Relaxed structures: TiWO5

Biaxial strain was applied to TiWO5 in the (001) plane. Positive strain is tensile. Indices refer to the conventional cell of the ordered crystal (Amm2). The atoms and the rest of the lattice relaxed, so that the only stress is the imposed one.

TiWO5 (Amm2), unstable to distortion according to a learned potential, relaxed in r2SCAN (VASP):
{"group": "Amm2", "cell": {"a": 3.762, "b": 3.803, "c": 12.721}, "sites": [["O", "2a", 0, 0, 0.0075], ["O", "2a", 0, 0, 0.3076], ["O", "2a", 0, 0, 0.673], ["O", "2b", 0.5, 0, 0.1534], ["O", "2b", 0.5, 0, 0.854], ["Ti", "2a", 0, 0, 0.855], ["W", "2a", 0, 0, 0.1496]]}

TiWO5 (Amm2), unstable to distortion according to a learned potential, relaxed in vdW-DF-C09 (SIESTA):
{"group": "Amm2", "cell": {"a": 3.76, "b": 3.803, "c": 12.655}, "sites": [["O", "2a", 0, 0, 0.0068], ["O", "2a", 0, 0, 0.3093], ["O", "2a", 0, 0, 0.6727], ["O", "2b", 0.5, 0, 0.1547], ["O", "2b", 0.5, 0, 0.851], ["Ti", "2a", 0, 0, 0.8551], ["W", "2a", 0, 0, 0.1503]]}

TiWO5 (Amm2), -2.4% biaxial strain in the (001) plane, relaxed in r2SCAN (VASP):
{"group": "Amm2", "cell": {"a": 3.672, "b": 3.712, "c": 12.987}, "sites": [["O", "2a", 0, 0, 0.0073], ["O", "2a", 0, 0, 0.3042], ["O", "2a", 0, 0, 0.6748], ["O", "2b", 0.5, 0, 0.1532], ["O", "2b", 0.5, 0, 0.8627], ["Ti", "2a", 0, 0, 0.8531], ["W", "2a", 0, 0, 0.1447]]}

TiWO5 (Amm2), -2.4% biaxial strain in the (001) plane, relaxed in PBE (VASP):
{"group": "Amm2", "cell": {"a": 3.696, "b": 3.733, "c": 13.119}, "sites": [["O", "2a", 0, 0, 0.0075], ["O", "2a", 0, 0, 0.3039], ["O", "2a", 0, 0, 0.6736], ["O", "2b", 0.5, 0, 0.1525], ["O", "2b", 0.5, 0, 0.8644], ["Ti", "2a", 0, 0, 0.8537], ["W", "2a", 0, 0, 0.1444]]}

TiWO5 (Amm2), -2.4% biaxial strain in the (001) plane, relaxed in vdW-DF-C09 (SIESTA):
{"group": "Amm2", "cell": {"a": 3.669, "b": 3.711, "c": 12.932}, "sites": [["O", "2a", 0, 0, 0.0062], ["O", "2a", 0, 0, 0.3052], ["O", "2a", 0, 0, 0.6754], ["O", "2b", 0.5, 0, 0.1548], ["O", "2b", 0.5, 0, 0.8618], ["Ti", "2a", 0, 0, 0.8521], ["W", "2a", 0, 0, 0.1444]]}

TiWO5 (Amm2), -1.2% biaxial strain in the (001) plane, relaxed in r2SCAN (VASP):
{"group": "Amm2", "cell": {"a": 3.717, "b": 3.757, "c": 12.834}, "sites": [["O", "2a", 0, 0, 0.0075], ["O", "2a", 0, 0, 0.3062], ["O", "2a", 0, 0, 0.6737], ["O", "2b", 0.5, 0, 0.1531], ["O", "2b", 0.5, 0, 0.8567], ["Ti", "2a", 0, 0, 0.8549], ["W", "2a", 0, 0, 0.1479]]}

TiWO5 (Amm2), -1.2% biaxial strain in the (001) plane, relaxed in PBE (VASP):
{"group": "Amm2", "cell": {"a": 3.742, "b": 3.779, "c": 12.961}, "sites": [["O", "2a", 0, 0, 0.0076], ["O", "2a", 0, 0, 0.3057], ["O", "2a", 0, 0, 0.6721], ["O", "2b", 0.5, 0, 0.1525], ["O", "2b", 0.5, 0, 0.8585], ["Ti", "2a", 0, 0, 0.8558], ["W", "2a", 0, 0, 0.1476]]}

TiWO5 (Amm2), -1.2% biaxial strain in the (001) plane, relaxed in vdW-DF-C09 (SIESTA):
{"group": "Amm2", "cell": {"a": 3.715, "b": 3.757, "c": 12.761}, "sites": [["O", "2a", 0, 0, 0.0069], ["O", "2a", 0, 0, 0.308], ["O", "2a", 0, 0, 0.6735], ["O", "2b", 0.5, 0, 0.1548], ["O", "2b", 0.5, 0, 0.8522], ["Ti", "2a", 0, 0, 0.8555], ["W", "2a", 0, 0, 0.1489]]}

TiWO5 (Amm2), +1.2% biaxial strain in the (001) plane, relaxed in r2SCAN (VASP):
{"group": "Amm2", "cell": {"a": 3.807, "b": 3.849, "c": 12.626}, "sites": [["O", "2a", 0, 0, 0.0074], ["O", "2a", 0, 0, 0.3086], ["O", "2a", 0, 0, 0.6728], ["O", "2b", 0.5, 0, 0.1535], ["O", "2b", 0.5, 0, 0.8528], ["Ti", "2a", 0, 0, 0.8542], ["W", "2a", 0, 0, 0.1506]]}

TiWO5 (Amm2), +1.2% biaxial strain in the (001) plane, relaxed in PBE (VASP):
{"group": "Amm2", "cell": {"a": 3.832, "b": 3.871, "c": 12.745}, "sites": [["O", "2a", 0, 0, 0.0074], ["O", "2a", 0, 0, 0.3082], ["O", "2a", 0, 0, 0.6711], ["O", "2b", 0.5, 0, 0.1531], ["O", "2b", 0.5, 0, 0.8541], ["Ti", "2a", 0, 0, 0.8555], ["W", "2a", 0, 0, 0.1506]]}

TiWO5 (Amm2), +1.2% biaxial strain in the (001) plane, relaxed in vdW-DF-C09 (SIESTA):
{"group": "Amm2", "cell": {"a": 3.805, "b": 3.848, "c": 12.562}, "sites": [["O", "2a", 0, 0, 0.0066], ["O", "2a", 0, 0, 0.3104], ["O", "2a", 0, 0, 0.6723], ["O", "2b", 0.5, 0, 0.1548], ["O", "2b", 0.5, 0, 0.8505], ["Ti", "2a", 0, 0, 0.8542], ["W", "2a", 0, 0, 0.1513]]}

TiWO5 (Amm2), +2.4% biaxial strain in the (001) plane, relaxed in r2SCAN (VASP):
{"group": "Amm2", "cell": {"a": 3.852, "b": 3.894, "c": 12.54}, "sites": [["O", "2a", 0, 0, 0.0072], ["O", "2a", 0, 0, 0.3096], ["O", "2a", 0, 0, 0.6727], ["O", "2b", 0.5, 0, 0.1538], ["O", "2b", 0.5, 0, 0.8519], ["Ti", "2a", 0, 0, 0.8533], ["W", "2a", 0, 0, 0.1514]]}

TiWO5 (Amm2), +2.4% biaxial strain in the (001) plane, relaxed in PBE (VASP):
{"group": "Amm2", "cell": {"a": 3.878, "b": 3.917, "c": 12.655}, "sites": [["O", "2a", 0, 0, 0.0072], ["O", "2a", 0, 0, 0.3092], ["O", "2a", 0, 0, 0.6714], ["O", "2b", 0.5, 0, 0.1534], ["O", "2b", 0.5, 0, 0.8531], ["Ti", "2a", 0, 0, 0.8544], ["W", "2a", 0, 0, 0.1514]]}

TiWO5 (Amm2), +2.4% biaxial strain in the (001) plane, relaxed in vdW-DF-C09 (SIESTA):
{"group": "Amm2", "cell": {"a": 3.85, "b": 3.894, "c": 12.476}, "sites": [["O", "2a", 0, 0, 0.0064], ["O", "2a", 0, 0, 0.3114], ["O", "2a", 0, 0, 0.6721], ["O", "2b", 0.5, 0, 0.1549], ["O", "2b", 0.5, 0, 0.8498], ["Ti", "2a", 0, 0, 0.8532], ["W", "2a", 0, 0, 0.1521]]}

TiWO5 (Amm2), +2.4% biaxial strain in the (001) plane, other dimensions held, relaxed in r2SCAN (VASP):
{"group": "Amm2", "cell": {"a": 3.852, "b": 3.894, "c": 12.722}, "sites": [["O", "2a", 0, 0, 0.008], ["O", "2a", 0, 0, 0.3077], ["O", "2a", 0, 0, 0.6728], ["O", "2b", 0.5, 0, 0.1533], ["O", "2b", 0.5, 0, 0.8534], ["Ti", "2a", 0, 0, 0.8541], ["W", "2a", 0, 0, 0.1507]]}

TiWO5 (Amm2), +2.4% biaxial strain in the (001) plane, other dimensions held, relaxed in PBE (VASP):
{"group": "Amm2", "cell": {"a": 3.878, "b": 3.917, "c": 12.845}, "sites": [["O", "2a", 0, 0, 0.008], ["O", "2a", 0, 0, 0.3073], ["O", "2a", 0, 0, 0.6711], ["O", "2b", 0.5, 0, 0.1529], ["O", "2b", 0.5, 0, 0.8546], ["Ti", "2a", 0, 0, 0.8555], ["W", "2a", 0, 0, 0.1507]]}

TiWO5 (Amm2), +2.4% biaxial strain in the (001) plane, other dimensions held, relaxed in vdW-DF-C09 (SIESTA):
{"group": "Amm2", "cell": {"a": 3.85, "b": 3.894, "c": 12.655}, "sites": [["O", "2a", 0, 0, 0.0072], ["O", "2a", 0, 0, 0.3094], ["O", "2a", 0, 0, 0.6724], ["O", "2b", 0.5, 0, 0.1544], ["O", "2b", 0.5, 0, 0.8515], ["Ti", "2a", 0, 0, 0.854], ["W", "2a", 0, 0, 0.1512]]}
